Relaxed structures: LaMo6S8

In LaMo6S8, one S atom in 16 (4-fold site) was replaced by Cl, Se or Br. All runs used one cell of 30 atoms, in which the atoms and the lattice relaxed.

Cl substituting for S (4-fold site) in LaMo6S8 (R-3), 1 in 16, relaxed in r2SCAN:
30
Lattice="-4.5978 -7.997 -0.0336 9.265 -0.04 0.0535 -4.5757 -2.6457 7.6512" pbc="T T T"
La 0.002 -0.026 0.006
Mo 3.785 -3.971 0.844
Mo 6.18 -2.829 0.825
Mo 3.994 -1.331 0.831
S 6.349 -0.388 0.945
S 0.044 -5.37 1.033
S 5.822 -5.336 0.963
S 1.795 -2.389 0.962
S -4.561 -7.989 2.79
S -1.086 -8.058 2.889
S 2.953 -5.023 2.944
S -1.762 -2.922 2.865
Mo 5.311 -4.078 3.035
Mo 3.129 -2.579 3.031
Mo 5.502 -1.456 3.001
La -0.121 -5.112 3.816
Mo -5.398 -9.262 4.643
Mo -3.027 -8.113 4.639
Mo -5.188 -6.614 4.654
Cl 1.788 -7.695 4.793
S -2.892 -5.668 4.755
S 1.2 -2.624 4.787
S 4.655 -2.688 4.886
S 0.083 -5.371 6.626
S -6.241 -10.315 6.706
S -1.689 -8.319 6.716
S -5.697 -5.371 6.718
Mo -3.883 -9.385 6.831
Mo -3.673 -6.743 6.844
Mo -6.047 -7.875 6.855

Cl substituting for S (4-fold site) in LaMo6S8 (R-3), 1 in 16, relaxed in PBE:
30
Lattice="-4.594 -7.9997 -0.0342 9.263 -0.0432 0.0542 -4.5733 -2.6453 7.6621" pbc="T T T"
La 0.002 -0.025 0.005
Mo 3.77 -3.983 0.833
Mo 6.193 -2.843 0.814
Mo 3.995 -1.315 0.82
S 0.044 -5.374 1.035
S 5.807 -5.342 0.973
S 1.801 -2.38 0.969
S 6.355 -0.401 0.951
S -4.552 -7.993 2.793
S -1.068 -8.062 2.885
S 2.949 -5.017 2.943
S -1.767 -2.932 2.86
Mo 3.117 -2.573 3.046
Mo 5.518 -1.454 3.015
Mo 5.312 -4.102 3.052
La -0.134 -5.095 3.822
Mo -5.41 -9.273 4.639
Mo -3.007 -8.128 4.633
Mo -5.183 -6.602 4.649
Cl 1.804 -7.688 4.808
S -2.88 -5.683 4.768
S 1.189 -2.625 4.8
S 4.657 -2.694 4.894
S 0.08 -5.371 6.635
S -6.243 -10.306 6.712
S -1.69 -8.334 6.72
S -5.679 -5.372 6.721
Mo -3.88 -9.407 6.854
Mo -6.059 -7.868 6.875
Mo -3.654 -6.739 6.866

Se substituting for S (4-fold site) in LaMo6S8 (R-3), 1 in 16, relaxed in r2SCAN:
30
Lattice="-4.5978 -8.0002 -0.0372 9.2269 -0.0181 0.0317 -4.5815 -2.64 7.6845" pbc="T T T"
La -4.591 -7.999 -0.036
Mo 3.764 -3.94 0.83
Mo 6.152 -2.809 0.82
Mo 3.959 -1.298 0.819
S 6.316 -0.371 0.943
S 0.046 -5.358 1.021
S 5.792 -5.314 0.969
S 1.767 -2.368 0.953
S -4.577 -7.98 2.798
S -1.142 -8.058 2.853
S 2.941 -4.999 2.915
S -1.749 -2.949 2.872
Mo 5.289 -4.074 3.036
Mo 3.095 -2.561 3.029
Mo 5.474 -1.44 3.012
La -0.04 -5.199 3.83
Mo -5.439 -9.244 4.645
Mo -3.043 -8.108 4.641
Mo -5.216 -6.598 4.657
Se 1.664 -7.663 4.836
S -2.873 -5.669 4.775
S 1.178 -2.611 4.799
S 4.616 -2.706 4.879
S -6.263 -10.298 6.718
S -1.702 -8.296 6.717
S -5.707 -5.358 6.737
S 0.044 -5.31 6.662
Mo -3.902 -9.371 6.843
Mo -6.077 -7.865 6.88
Mo -3.685 -6.729 6.855

Se substituting for S (4-fold site) in LaMo6S8 (R-3), 1 in 16, relaxed in PBE:
30
Lattice="-4.5959 -7.9988 -0.0401 9.2215 -0.0171 0.0348 -4.5766 -2.6386 7.6941" pbc="T T T"
La -4.587 -7.996 -0.039
Mo 3.744 -3.952 0.817
Mo 6.164 -2.818 0.81
Mo 3.96 -1.283 0.81
S 0.049 -5.361 1.024
S 5.776 -5.316 0.978
S 1.771 -2.361 0.959
S 6.321 -0.381 0.957
S -4.574 -7.976 2.798
S -1.127 -8.053 2.851
S 2.932 -4.99 2.91
S -1.753 -2.953 2.87
Mo 3.079 -2.551 3.045
Mo 5.488 -1.429 3.032
Mo 5.284 -4.089 3.053
La -0.045 -5.181 3.835
Mo -5.451 -9.249 4.637
Mo -3.026 -8.116 4.632
Mo -5.212 -6.577 4.647
S -2.865 -5.676 4.786
S 1.169 -2.611 4.815
Se 1.662 -7.643 4.851
S 4.615 -2.698 4.889
S -6.262 -10.287 6.72
S -1.703 -8.307 6.717
S -5.69 -5.356 6.736
S 0.046 -5.316 6.668
Mo -3.897 -9.389 6.864
Mo -6.086 -7.852 6.901
Mo -3.665 -6.721 6.876

Br substituting for S (4-fold site) in LaMo6S8 (R-3), 1 in 16, relaxed in r2SCAN:
30
Lattice="-4.6023 -8.0567 -0.072 9.2756 -0.041 0.0747 -4.563 -2.6383 7.63" pbc="T T T"
La 0.003 -0.04 0.008
Mo 3.801 -3.994 0.837
Mo 6.189 -2.85 0.818
Mo 3.993 -1.35 0.822
S 6.353 -0.407 0.937
S 0.078 -5.43 1.028
S 5.839 -5.362 0.965
S 1.799 -2.416 0.951
S -1.103 -8.148 2.832
S -4.558 -8.022 2.754
S -1.767 -2.911 2.848
S 2.976 -5.048 2.939
Mo 5.326 -4.106 3.03
Mo 3.134 -2.604 3.021
Mo 5.495 -1.483 2.989
La -0.108 -5.045 3.795
Mo -5.388 -9.303 4.607
Mo -3.015 -8.154 4.598
Mo -5.169 -6.644 4.627
S -2.866 -5.708 4.715
Br 1.679 -7.704 4.801
S 1.215 -2.607 4.782
S 4.658 -2.727 4.881
S 0.1 -5.367 6.6
S -6.223 -10.355 6.673
S -1.661 -8.358 6.677
S -5.663 -5.402 6.695
Mo -3.859 -9.429 6.791
Mo -6.016 -7.913 6.839
Mo -3.644 -6.784 6.81

Br substituting for S (4-fold site) in LaMo6S8 (R-3), 1 in 16, relaxed in PBE:
30
Lattice="-4.5982 -8.0622 -0.0738 9.2704 -0.0428 0.0741 -4.5605 -2.6376 7.6399" pbc="T T T"
La 0.004 -0.037 0.007
Mo 3.783 -4.007 0.824
Mo 6.201 -2.863 0.807
Mo 3.993 -1.335 0.812
S 6.357 -0.419 0.944
S 0.076 -5.436 1.029
S 5.82 -5.369 0.973
S 1.803 -2.409 0.955
S -1.085 -8.155 2.829
S -4.55 -8.028 2.756
S -1.772 -2.92 2.844
S 2.969 -5.043 2.933
Mo 5.324 -4.128 3.046
Mo 3.121 -2.598 3.035
Mo 5.509 -1.479 3.005
La -0.111 -5.024 3.8
Mo -5.401 -9.316 4.599
Mo -2.997 -8.17 4.591
Mo -5.164 -6.633 4.619
S -2.854 -5.725 4.726
Br 1.685 -7.694 4.811
S 1.204 -2.606 4.796
S 4.658 -2.73 4.888
S 0.097 -5.372 6.606
S -6.226 -10.347 6.677
S -1.664 -8.375 6.678
S -5.646 -5.406 6.696
Mo -3.858 -9.452 6.811
Mo -3.626 -6.782 6.83
Mo -6.03 -7.907 6.858
